Relaxed structures: HfSnO4

Films of HfSnO4 with (010) faces were cut to different thicknesses. Each has the bulk's composition, and bare surfaces. Indices refer to the conventional cell of the ordered crystal (P21/m). The in-plane lattice was held at the bulk's, and all atoms relaxed.

The (010) surface of HfSnO4 (P21/m), 3.4 Å film, relaxed in PBEsol (VASP):
12
Lattice="7.5287 -0.0001 0 -1.0605 5.3323 0 0 0 14.7227" pbc="T T F"
O 1.852 0.261 5.914
O 5.542 0.364 6.191
O 2.388 3.238 6.562
O 6.05 3.313 6.801
Hf 0.474 3.956 6.953
Sn 4.181 3.975 7.203
Sn 2.288 1.357 7.519
Hf 5.995 1.376 7.77
O 0.418 2.019 7.922
O 4.08 2.094 8.161
O 0.926 4.968 8.531
O 4.616 5.071 8.809

The (010) surface of HfSnO4 (P21/m), 5.2 Å film, relaxed in PBEsol (VASP):
18
Lattice="7.5287 -0.0001 0 -1.0605 5.3323 0 0 0 16.4454" pbc="T T F"
O 2.499 3.257 6.042
O 2.261 0.347 6.334
O 6.14 3.097 6.522
O 6.262 0.378 6.563
Hf 0.594 3.812 6.564
Sn 4.24 3.971 6.641
Sn 2.462 1.049 8.223
Hf 6.079 1.455 8.223
O 0.728 2.316 8.223
O 4.151 2.402 8.223
O 0.048 4.695 8.223
O 3.354 5.075 8.223
Sn 4.24 3.971 9.805
O 6.262 0.378 9.882
O 6.14 3.097 9.924
Hf 0.594 3.812 9.881
O 2.261 0.347 10.111
O 2.499 3.257 10.403

The (010) surface of HfSnO4 (P21/m), 6.9 Å film, relaxed in PBEsol (VASP):
24
Lattice="7.5287 -0.0001 0 -1.0605 5.3323 0 0 0 18.1681" pbc="T T F"
O 1.249 5.206 6.079
O 4.956 5.171 6.114
O 6.102 2.689 6.396
O 2.365 2.767 6.431
Hf 0.425 3.507 6.68
Sn 4.223 3.459 6.741
Sn 2.346 0.985 7.704
Hf 6.118 0.974 7.732
O 0.479 1.741 7.754
O 4.245 1.751 7.886
O 0.123 4.435 8.357
O 4.042 4.55 8.44
O 2.427 0.782 9.728
O 6.346 0.897 9.811
O 2.223 3.582 10.282
O 5.989 3.591 10.414
Hf 0.35 4.359 10.436
Sn 4.123 4.347 10.464
Sn 2.246 1.873 11.427
Hf 6.043 1.825 11.488
O 4.103 2.566 11.737
O 0.367 2.643 11.772
O 5.219 0.127 12.089
O 1.512 0.161 12.054
